Relaxed structures from a DFT study of Si on Ti's site in BaTiO3 (P4mm)

They can include metastable forms and reference structures, such as a clean host or a free molecule. Learned potentials proposed many of the starting structures, and made any amorphous part.

A periodic cell (Ba12O36SiTi11, charge +2), relaxed in HSE06:
60
Lattice="-3.972 -7.944 -4.1134 3.972 -7.944 4.1134 -7.944 3.972 4.1134" pbc="T T T"
Ti -6.178 -5.977 -2.137
O -1.984 -11.942 -2.009
O -3.958 -9.903 -1.961
O -5.926 -7.929 -1.957
O -2.307 -7.347 -2.025
O -3.342 -6.271 -2.004
O -7.951 -5.955 -2.003
Ba -0.076 -7.893 -0.079
Ba -7.938 -3.977 -0.043
Ba -3.927 -4.006 -0.036
O -1.967 -9.919 0.091
Ba -4.007 -7.964 0.054
O -5.944 -5.935 0.094
O -5.926 -2.002 0.111
O -1.951 -13.939 0.172
O -5.966 -9.917 0.186
O -9.971 -5.95 0.17
O -1.962 -2.012 0.183
O -1.941 -5.91 0.308
Si -9.673 -1.716 1.636
Ti -2.035 -9.903 1.933
Ti -5.943 -5.982 1.923
Ti -5.878 -2.023 1.9
Ti -6.071 -10.007 1.996
Ti -9.939 -6.191 1.971
Ti -1.981 -5.911 2.02
O -8.078 -1.954 2.008
Ti -1.919 -1.991 1.974
O -9.911 -0.103 2.003
O -1.867 -12.018 2.12
O -5.962 -11.89 2.14
O -3.859 -9.961 2.082
O 0.088 -9.966 2.102
O -7.926 -9.932 2.125
O -1.946 -7.987 2.123
O 1.992 -7.97 2.101
O -5.989 -7.838 2.086
O -8.052 -5.856 2.104
O -3.999 -5.924 2.119
O -6.001 -3.912 2.101
O -4.013 -1.979 2.104
O -5.976 0.011 2.124
O 0.044 -5.967 2.193
O -1.967 -3.939 2.195
Ba -3.925 -7.902 3.981
Ba -7.978 -0.038 4.044
O -5.857 -9.812 4.111
Ba -0.003 -7.983 4.081
Ba -7.97 -7.946 4.065
Ba -4.001 -3.956 4.06
Ba -0.041 -3.965 4.135
Ba -3.978 -0.046 4.087
O -5.982 -5.929 4.216
O -2 -5.958 4.276
O -6.005 -2.004 4.283
Ti -6.029 -5.93 5.992
Ti -2.119 -6.02 6.076
Ti -6.04 -2.088 6.073
O -3.967 -5.968 6.218
Ba -3.998 -3.995 8.198

A periodic cell (Ba12O36SiTi11, charge +1, net moment 1 μB), relaxed in HSE06:
60
Lattice="-3.972 -7.944 -4.1134 3.972 -7.944 4.1134 -7.944 3.972 4.1134" pbc="T T T"
Ba -3.972 -7.939 -4.111
Ti -6.128 -5.977 -2.156
O -2.066 -7.551 -2.065
O -1.993 -11.912 -2.009
O -3.965 -9.904 -1.976
O -5.929 -7.92 -1.973
O -7.917 -5.964 -2.007
O -3.575 -6.007 -2.043
Ba -0.087 -7.909 -0.086
Ba -3.965 -7.929 -0.032
Ba -7.972 -3.967 -0.034
Ba -3.932 -4.013 -0.044
O -1.969 -13.92 0.149
O -1.978 -9.916 0.099
O -9.958 -5.969 0.149
O -5.941 -5.942 0.11
O -5.953 -2.004 0.117
O -5.967 -9.914 0.173
O -1.973 -2.021 0.172
O -1.959 -5.923 0.31
Si -9.815 -1.853 1.696
Ti -2.052 -9.93 1.929
Ti -5.971 -5.971 1.924
Ti -5.923 -2.005 1.906
Ti -6.062 -9.953 1.988
Ti -9.938 -6.148 1.952
Ti 1.892 -6.066 1.965
Ti -2.026 -5.966 2.03
Ti -1.934 -2.017 1.967
O -8.109 -1.942 2.019
O -9.9 -0.112 2.014
O -1.908 -11.967 2.109
O -5.959 -11.917 2.127
O 0.07 -9.967 2.116
O -7.921 -9.931 2.111
O -3.884 -9.946 2.082
O -1.962 -7.968 2.139
O 1.991 -7.97 2.113
O -5.976 -7.879 2.082
O -8.017 -5.901 2.092
O -3.999 -5.941 2.134
O -6.012 -3.945 2.112
O -4.031 -1.984 2.106
O -5.979 -0.007 2.122
O 0.043 -5.97 2.189
O -1.975 -3.929 2.191
Ba -3.969 -7.938 4.039
Ba -7.992 -0.057 4.039
O -5.896 -9.842 4.13
Ba -7.966 -7.962 4.074
Ba -0.012 -7.986 4.094
Ba -4.01 -3.958 4.068
Ba -0.05 -3.966 4.122
Ba -3.987 -0.043 4.066
O -5.982 -5.951 4.237
O -2 -5.963 4.275
O -6.014 -2.011 4.28
Ti -6.038 -5.98 6.015
Ti -2.116 -5.978 6.076
O -3.961 -5.972 6.225

A periodic cell (Ba12O36SiTi11), relaxed in HSE06:
60
Lattice="-3.972 -7.944 -4.1134 3.972 -7.944 4.1134 -7.944 3.972 4.1134" pbc="T T T"
O -1.991 -8.225 -2.06
Ti -6.081 -5.941 -2.128
O -5.876 -7.933 -1.977
O -7.877 -5.977 -1.999
O -3.534 -5.96 -2.016
Ba -3.882 -7.894 -0.097
Ba -3.917 -3.997 -0.066
Ba -7.971 -3.908 0.014
O -5.928 -9.914 0.144
O -5.887 -5.943 0.097
O -5.957 -1.993 0.145
O -1.934 -13.912 0.181
O -1.975 -9.964 0.159
O -1.965 -2.002 0.152
O -1.975 -5.916 0.323
Si -9.929 -1.614 1.673
Ti -9.895 -5.981 1.86
Ti -5.945 -5.956 1.917
Ti -5.802 -1.978 1.947
Ti -1.863 -2.003 1.948
Ti -5.99 -9.881 1.952
Ti -2.028 -9.918 1.957
O -7.906 -6.037 2.042
Ti -1.994 -5.939 2.043
O -1.915 -11.953 2.141
O -5.931 -11.93 2.135
O -3.914 -9.954 2.112
O -7.908 -9.935 2.062
O 0.04 -9.909 2.12
O -1.977 -7.964 2.144
O 2.011 -7.96 2.117
O -5.915 -7.926 2.073
O 1.993 -4.075 2.106
O -6.013 -3.938 2.096
O -0.011 -2.074 2.082
O -8.375 -1.998 2.082
O -3.996 -1.977 2.102
O -5.997 -0.054 2.11
O 0.037 -5.976 2.163
O -3.994 -5.928 2.163
O -1.995 -3.942 2.189
Ba -7.996 -7.915 4.038
Ba -3.934 -7.914 4.046
Ba -8.046 -3.918 3.981
Ba -7.985 -0.039 4.02
Ba -7.912 -11.847 4.116
O -5.96 -9.815 4.14
Ba 0.016 -7.938 4.075
Ba -0.01 -3.968 4.105
Ba -3.98 -3.948 4.089
Ba -3.947 -0.009 4.067
O -5.948 1.902 4.141
O -5.986 -5.894 4.207
O -6.01 -2.006 4.203
O -1.966 -5.96 4.288
Ti -6.043 -5.862 5.996
Ti -6.011 -1.957 6.027
O -5.945 -7.904 6.088
Ti -2.103 -5.924 6.109
O -3.944 -5.941 6.206

A periodic cell (Ba12O36SiTi11, charge +1, net moment 1 μB), relaxed in HSE06:
60
Lattice="-3.972 -7.944 -4.1134 3.972 -7.944 4.1134 -7.944 3.972 4.1134" pbc="T T T"
Ba -3.967 -7.941 -4.108
Ti -6.125 -5.97 -2.157
O -2.047 -7.549 -2.063
O -1.983 -11.91 -2.009
O -3.932 -9.901 -1.974
O -5.92 -7.926 -1.972
O -7.916 -5.97 -2.009
O -3.568 -6.012 -2.049
Ba -3.964 -7.923 -0.022
Ba -7.966 -3.969 -0.039
Ba -3.935 -4.018 -0.049
O -1.964 -9.913 0.103
O -9.942 -5.967 0.148
O -5.937 -5.942 0.109
O -5.945 -2.003 0.129
O -1.966 -13.923 0.151
O -5.962 -9.918 0.175
O -1.97 -2.02 0.169
O -1.952 -5.926 0.305
Si -9.8 -1.858 1.702
Ti -2.043 -9.917 1.926
Ti -5.99 -5.978 1.922
Ti -5.939 -2.007 1.909
Ti -6.043 -9.955 1.988
Ti -9.959 -6.142 1.952
Ti -2.025 -5.945 2.029
Ti -1.98 -1.999 1.961
O -8.082 -1.945 2.015
O -9.887 -0.127 2.02
O -1.907 -11.976 2.109
O -5.958 -11.923 2.127
O -3.891 -9.951 2.078
O 0.069 -9.971 2.118
O -7.927 -9.933 2.114
O -1.953 -7.985 2.137
O 1.992 -7.971 2.112
O -5.972 -7.885 2.084
O -7.984 -5.9 2.094
O -3.989 -5.934 2.136
O -5.99 -3.932 2.115
O -3.987 -1.98 2.106
O -5.969 -0.013 2.126
O 0.048 -5.968 2.185
O -1.964 -3.933 2.187
Ba -3.968 -7.933 4.029
Ba -8.02 -3.931 4.03
Ba -7.991 -0.052 4.046
O -5.883 -9.848 4.126
Ba -7.956 -7.965 4.078
Ba -0.016 -7.978 4.088
Ba -4.004 -3.96 4.071
Ba -0.042 -3.962 4.117
Ba -3.985 -0.04 4.074
O -5.978 -5.953 4.244
O -1.998 -5.967 4.279
O -6.006 -2.008 4.277
Ti -6.03 -5.974 6.018
Ti -2.11 -5.979 6.079
Ti -6.034 -2.09 6.076
O -3.963 -5.976 6.229

A periodic cell (Ba12O36SiTi11, charge +2), relaxed in DD-RSH-CAM:
60
Lattice="-3.972 -7.944 -4.1134 3.972 -7.944 4.1134 -7.944 3.972 4.1134" pbc="T T T"
Ti -6.201 -5.98 -2.132
O -1.99 -11.957 -2
O -3.957 -9.904 -1.95
O -2.286 -7.323 -2.036
O -3.31 -6.249 -2.011
O -7.973 -5.962 -1.997
O -5.926 -7.924 -1.947
Ba -0.081 -7.89 -0.085
Ba -3.99 -7.964 0.047
Ba -7.942 -3.981 -0.043
Ba -3.906 -4.001 -0.041
O -1.97 -9.923 0.095
O -5.945 -5.942 0.104
O -5.918 -2 0.101
O -1.96 -13.946 0.191
O -5.966 -9.918 0.193
O -9.981 -5.962 0.187
O -1.955 -2.014 0.205
O -1.936 -5.906 0.333
Si -9.664 -1.705 1.613
Ti -2.029 -9.897 1.932
Ti -5.937 -5.984 1.931
Ti -5.872 -2.031 1.884
Ti -6.074 -10.019 1.999
Ti -9.943 -6.212 1.974
Ti -1.973 -5.902 2.036
Ti -1.908 -1.986 1.981
O -8.078 -1.941 1.991
O -1.869 -12.042 2.121
O -5.969 -11.887 2.138
O -3.848 -9.963 2.087
O 0.098 -9.974 2.1
O -7.926 -9.934 2.128
O -1.943 -7.998 2.123
O 1.986 -7.97 2.097
O -5.995 -7.823 2.082
O -8.079 -5.86 2.1
O -4.016 -5.92 2.118
O -6.009 -3.896 2.097
O -4.016 -1.977 2.102
O -5.987 0.016 2.113
O 0.039 -5.973 2.195
O -1.96 -3.938 2.197
Ba -3.919 -7.895 3.97
Ba -7.98 -0.04 4.04
O -5.852 -9.802 4.102
Ba 0.001 -7.989 4.078
Ba 3.945 -7.971 4.089
Ba -7.975 -7.941 4.069
Ba -4 -3.953 4.053
Ba -0.045 -3.966 4.14
Ba -3.982 -0.056 4.082
O -5.983 -5.92 4.207
O -2.008 -5.961 4.284
O -6.012 -2.007 4.301
Ti -6.025 -5.922 5.974
O -5.926 -8.044 6.092
Ti -2.121 -6.033 6.072
Ti -6.044 -2.081 6.076
O -3.974 -5.969 6.212

A periodic cell (Ba12O36SiTi11, charge +1, net moment 1 μB), relaxed in DD-RSH-CAM:
60
Lattice="-3.972 -7.944 -4.1134 3.972 -7.944 4.1134 -7.944 3.972 4.1134" pbc="T T T"
Ba -3.972 -7.939 -4.111
Ti -6.14 -5.974 -2.153
O -2.051 -7.533 -2.081
O -3.549 -6.005 -2.056
O -1.997 -11.921 -2.007
O -3.953 -9.908 -1.972
O -5.93 -7.919 -1.969
O -7.927 -5.97 -2.005
Ba -3.93 -4.019 -0.068
Ba -0.023 -11.93 -0.024
Ba -3.962 -7.917 -0.032
Ba -7.967 -3.967 -0.031
O -1.975 -9.92 0.118
O -5.949 -5.943 0.122
O -5.944 -2.008 0.121
O -1.977 -13.927 0.167
O -5.967 -9.917 0.188
O -9.962 -5.984 0.161
O -1.969 -2.019 0.188
O -1.961 -5.923 0.339
Si -9.808 -1.845 1.681
Ti -2.051 -9.924 1.935
Ti -9.94 -6.158 1.948
Ti -5.967 -5.969 1.926
Ti -5.909 -2.002 1.898
Ti -6.053 -9.937 1.996
Ti -2.021 -5.964 2.046
Ti 1.896 -6.046 1.964
Ti -1.932 -2.021 1.967
O -8.113 -1.94 2.003
O -9.893 -0.123 1.998
O -1.925 -11.978 2.112
O -5.963 -11.933 2.128
O -3.89 -9.953 2.085
O 0.07 -9.966 2.109
O -7.933 -9.934 2.116
O -1.962 -7.974 2.14
O 1.988 -7.978 2.107
O -5.987 -7.887 2.086
O -8.021 -5.913 2.096
O -4 -5.936 2.135
O -6.012 -3.945 2.103
O -4.027 -1.988 2.103
O -5.979 -0.015 2.116
O 0.043 -5.973 2.194
O -1.978 -3.925 2.194
Ba -3.974 -7.939 4.038
Ba -8.03 -3.922 4.012
Ba -7.999 -0.061 4.014
O -5.897 -9.848 4.116
Ba -0.011 -7.987 4.087
Ba -0.054 -3.964 4.126
Ba -4.008 -3.948 4.068
Ba -3.985 -0.05 4.066
O -5.986 -5.938 4.232
O -2.005 -5.964 4.277
O -6.014 -2.011 4.294
Ti -6.029 -5.945 6.001
Ti -2.115 -5.973 6.071
O -3.964 -5.975 6.215

A periodic cell (Ba12O36SiTi11), relaxed in DD-RSH-CAM:
60
Lattice="-3.972 -7.944 -4.1134 3.972 -7.944 4.1134 -7.944 3.972 4.1134" pbc="T T T"
O -1.992 -8.267 -2.064
Ti -6.099 -5.938 -2.118
O -5.877 -7.931 -1.964
O -7.88 -5.976 -1.992
O -3.505 -5.955 -2.015
Ba -3.866 -7.899 -0.112
Ba -3.914 -4.008 -0.073
Ba -3.973 -11.903 -0.002
Ba -7.981 -3.901 0.023
O -5.886 -5.946 0.102
O -1.939 -13.908 0.204
O -1.975 -9.966 0.192
O -5.92 -9.913 0.157
O -5.942 -1.994 0.152
O -1.968 -2.009 0.169
O -1.978 -5.918 0.348
Si -9.937 -1.574 1.642
Ti -9.899 -6.003 1.839
Ti -5.938 -5.96 1.918
Ti -5.78 -1.978 1.944
Ti -5.994 -9.875 1.955
Ti -2.034 -9.913 1.974
O -7.899 -6.046 2.022
Ti -1.858 -2.009 1.952
O -5.938 -11.933 2.137
O -7.908 -9.933 2.059
O -3.919 -9.95 2.126
O 0.046 -9.906 2.119
O 2.014 -7.955 2.111
O -5.912 -7.923 2.067
Ti -1.992 -5.936 2.058
O 1.993 -4.079 2.094
O -6.011 -3.93 2.09
O -0.011 -2.088 2.076
O -8.417 -1.992 2.072
O -3.988 -1.98 2.101
O -5.994 -0.067 2.106
O -1.923 -11.956 2.155
O -1.973 -7.964 2.159
O 0.044 -5.975 2.171
O -3.991 -5.931 2.166
O -1.994 -3.941 2.199
Ba -8.018 -7.913 4.03
Ba -3.919 -7.91 4.043
Ba -8.06 -3.916 3.958
Ba -7.994 -0.055 4.004
Ba -7.921 -11.842 4.127
O -5.966 -9.792 4.12
Ba 0.029 -7.933 4.075
Ba -3.973 -3.949 4.09
Ba -3.943 -0.019 4.066
O -5.957 1.883 4.127
O -5.992 -5.879 4.205
O -6.006 -2.011 4.2
O -1.961 -5.959 4.297
Ti -6.046 -5.852 5.983
Ti -6.02 -1.964 6.013
O -5.948 -7.877 6.063
Ti -2.1 -5.918 6.119
O -3.942 -5.941 6.196

A periodic cell (Ba12O36SiTi11, charge +1, net moment 1 μB), relaxed in DD-RSH-CAM:
60
Lattice="-3.972 -7.944 -4.1134 3.972 -7.944 4.1134 -7.944 3.972 4.1134" pbc="T T T"
Ba -3.964 -7.94 -4.096
Ti -6.146 -5.97 -2.153
O -2.029 -7.52 -2.076
O -3.543 -5.991 -2.06
O -1.985 -11.919 -2.003
O -3.927 -9.904 -1.974
O -5.926 -7.926 -1.972
O -7.93 -5.969 -2.006
Ba -3.936 -4.023 -0.06
Ba -3.953 -7.915 -0.041
Ba -7.966 -3.973 -0.033
O -1.96 -9.92 0.107
O -5.946 -5.944 0.114
O -5.941 -2.007 0.127
O -1.974 -13.932 0.166
O -5.964 -9.918 0.188
O -9.947 -5.976 0.16
O -1.968 -2.018 0.19
O -1.949 -5.92 0.333
Si -9.793 -1.847 1.681
Ti -2.041 -9.913 1.924
Ti -5.982 -5.982 1.92
Ti -5.94 -2.007 1.897
Ti -6.045 -9.956 1.993
Ti -9.954 -6.16 1.952
Ti -2.017 -5.94 2.04
Ti -1.98 -2.01 1.969
O -8.085 -1.937 1.999
O -9.879 -0.124 2.004
O -1.921 -11.985 2.113
O -5.957 -11.924 2.129
O -3.88 -9.958 2.078
O 0.081 -9.976 2.113
O -7.924 -9.935 2.122
O -1.953 -7.986 2.134
O 1.993 -7.974 2.112
O -5.978 -7.879 2.083
O -7.986 -5.909 2.096
O -3.986 -5.934 2.134
O -6 -3.927 2.104
O -3.994 -1.981 2.104
O -5.97 -0.012 2.119
O 0.048 -5.973 2.196
O -1.971 -3.934 2.195
Ba -3.967 -7.935 4.025
Ba -8.024 -3.922 4.02
Ba -7.989 -0.054 4.037
O -5.879 -9.842 4.117
Ba -7.965 -7.964 4.087
Ba -0.017 -7.984 4.082
Ba -4.011 -3.953 4.065
Ba -0.047 -3.96 4.116
Ba -3.991 -0.049 4.074
O -5.977 -5.944 4.241
O -2.002 -5.963 4.282
O -6.006 -2.011 4.296
Ti -6.021 -5.966 6.005
Ti -2.112 -5.984 6.074
Ti -6.041 -2.09 6.082
O -3.958 -5.972 6.224
